Relaxed structures: CaGe2

One point defect at a time was put into CaGe2: Ca vacancy (8-fold site); Ge vacancy (site 2 of 4); Ge vacancy (site 3 of 4). The perfect cell has 36 atoms. Its lattice was held, and the atoms relaxed.

CaGe2 (P-3m1), relaxed in r2SCAN:
{"group": "P-3m1", "cell": {"a": 3.986, "c": 20.632}, "sites": [["Ca", "2c", 0, 0, 0.1198], ["Ca", "2d", "1/3", "2/3", 0.3732], ["Ge", "2c", 0, 0, 0.2729], ["Ge", "2d", "1/3", "2/3", 0.2197], ["Ge", "2d", "1/3", "2/3", 0.5266], ["Ge", "2d", "1/3", "2/3", 0.9751]]}

CaGe2 (P-3m1), relaxed in PBEsol:
{"group": "P-3m1", "cell": {"a": 3.968, "c": 20.376}, "sites": [["Ca", "2c", 0, 0, 0.119], ["Ca", "2d", "1/3", "2/3", 0.3729], ["Ge", "2c", 0, 0, 0.2729], ["Ge", "2d", "1/3", "2/3", 0.2185], ["Ge", "2d", "1/3", "2/3", 0.5272], ["Ge", "2d", "1/3", "2/3", 0.9748]]}

A neutral Ca vacancy (8-fold site) in CaGe2 (P-3m1), 36-atom cell, relaxed in r2SCAN:
{"group": "P31m", "cell": {"a": 6.904, "c": 20.632}, "sites": [["Ca", "2b", "1/3", "2/3", 0.3732], ["Ca", "3c", 0, 0.3299, 0.625], ["Ca", "3c", 0, 0.6668, 0.8802], ["Ca", "3c", 0, 0.67, 0.1221], ["Ge", "1a", 0, 0, 0.2243], ["Ge", "1a", 0, 0, 0.5223], ["Ge", "1a", 0, 0, 0.9753], ["Ge", "2b", "1/3", "2/3", 0.22], ["Ge", "2b", "1/3", "2/3", 0.5267], ["Ge", "2b", "1/3", "2/3", 0.9748], ["Ge", "3c", 0, 0.3331, 0.7795], ["Ge", "3c", 0, 0.3338, 0.4737], ["Ge", "3c", 0, 0.3342, 0.0246], ["Ge", "3c", 0, 0.6661, 0.7269], ["Ge", "3c", 0, 0.6664, 0.2732]]}

A neutral Ca vacancy (8-fold site) in CaGe2 (P-3m1), 36-atom cell, relaxed in PBEsol:
{"group": "P31m", "cell": {"a": 6.873, "c": 20.376}, "sites": [["Ca", "2b", "1/3", "2/3", 0.3729], ["Ca", "3c", 0, 0.33, 0.6252], ["Ca", "3c", 0, 0.6669, 0.8809], ["Ca", "3c", 0, 0.6699, 0.1213], ["Ge", "1a", 0, 0, 0.223], ["Ge", "1a", 0, 0, 0.5231], ["Ge", "1a", 0, 0, 0.975], ["Ge", "2b", "1/3", "2/3", 0.219], ["Ge", "2b", "1/3", "2/3", 0.5271], ["Ge", "2b", "1/3", "2/3", 0.9744], ["Ge", "3c", 0, 0.333, 0.4725], ["Ge", "3c", 0, 0.3331, 0.7806], ["Ge", "3c", 0, 0.3343, 0.0252], ["Ge", "3c", 0, 0.666, 0.7267], ["Ge", "3c", 0, 0.6672, 0.2739]]}

A neutral Ge vacancy (site 2 of 4) in CaGe2 (P-3m1), 36-atom cell, relaxed in r2SCAN:
{"group": "P31m", "cell": {"a": 6.904, "c": 20.632}, "sites": [["Ca", "1a", 0, 0, 0.3695], ["Ca", "2b", "1/3", "2/3", 0.3706], ["Ca", "3c", 0, 0.3333, 0.626], ["Ca", "3c", 0, 0.6531, 0.123], ["Ca", "3c", 0, 0.6652, 0.8813], ["Ge", "1a", 0, 0, 0.5258], ["Ge", "1a", 0, 0, 0.9739], ["Ge", "2b", "1/3", "2/3", 0.2214], ["Ge", "2b", "1/3", "2/3", 0.5259], ["Ge", "2b", "1/3", "2/3", 0.978], ["Ge", "3c", 0, 0.3275, 0.0268], ["Ge", "3c", 0, 0.3332, 0.473], ["Ge", "3c", 0, 0.3333, 0.7805], ["Ge", "3c", 0, 0.6667, 0.7275], ["Ge", "3c", 0, 0.6826, 0.2687]]}

A neutral Ge vacancy (site 2 of 4) in CaGe2 (P-3m1), 36-atom cell, relaxed in PBEsol:
{"group": "P31m", "cell": {"a": 6.873, "c": 20.376}, "sites": [["Ca", "1a", 0, 0, 0.3717], ["Ca", "2b", "1/3", "2/3", 0.3703], ["Ca", "3c", 0, 0.3335, 0.6266], ["Ca", "3c", 0, 0.6548, 0.1217], ["Ca", "3c", 0, 0.6648, 0.8819], ["Ge", "1a", 0, 0, 0.5268], ["Ge", "1a", 0, 0, 0.973], ["Ge", "2b", "1/3", "2/3", 0.2204], ["Ge", "2b", "1/3", "2/3", 0.5267], ["Ge", "2b", "1/3", "2/3", 0.9773], ["Ge", "3c", 0, 0.3278, 0.0267], ["Ge", "3c", 0, 0.3332, 0.7817], ["Ge", "3c", 0, 0.3337, 0.4726], ["Ge", "3c", 0, 0.6667, 0.7275], ["Ge", "3c", 0, 0.6909, 0.2682]]}

A neutral Ge vacancy (site 3 of 4) in CaGe2 (P-3m1), 36-atom cell, relaxed in r2SCAN:
{"group": "P31m", "cell": {"a": 6.904, "c": 20.632}, "sites": [["Ca", "1a", 0, 0, 0.3772], ["Ca", "2b", "1/3", "2/3", 0.3761], ["Ca", "3c", 0, 0.3448, 0.624], ["Ca", "3c", 0, 0.6667, 0.8788], ["Ca", "3c", 0, 0.6667, 0.1207], ["Ge", "1a", 0, 0, 0.2207], ["Ge", "1a", 0, 0, 0.9743], ["Ge", "2b", "1/3", "2/3", 0.2206], ["Ge", "2b", "1/3", "2/3", 0.5254], ["Ge", "2b", "1/3", "2/3", 0.9743], ["Ge", "3c", 0, 0.3177, 0.4779], ["Ge", "3c", 0, 0.3333, 0.0243], ["Ge", "3c", 0, 0.3353, 0.7783], ["Ge", "3c", 0, 0.6669, 0.2736], ["Ge", "3c", 0, 0.6711, 0.725]]}

A neutral Ge vacancy (site 3 of 4) in CaGe2 (P-3m1), 36-atom cell, relaxed in PBEsol:
{"group": "P31m", "cell": {"a": 6.873, "c": 20.376}, "sites": [["Ca", "1a", 0, 0, 0.3743], ["Ca", "2b", "1/3", "2/3", 0.3757], ["Ca", "3c", 0, 0.3431, 0.6249], ["Ca", "3c", 0, 0.6666, 0.1196], ["Ca", "3c", 0, 0.667, 0.8798], ["Ge", "1a", 0, 0, 0.219], ["Ge", "1a", 0, 0, 0.974], ["Ge", "2b", "1/3", "2/3", 0.2191], ["Ge", "2b", "1/3", "2/3", 0.526], ["Ge", "2b", "1/3", "2/3", 0.974], ["Ge", "3c", 0, 0.3092, 0.4778], ["Ge", "3c", 0, 0.3334, 0.0247], ["Ge", "3c", 0, 0.3353, 0.7799], ["Ge", "3c", 0, 0.6663, 0.2734], ["Ge", "3c", 0, 0.6711, 0.7254]]}
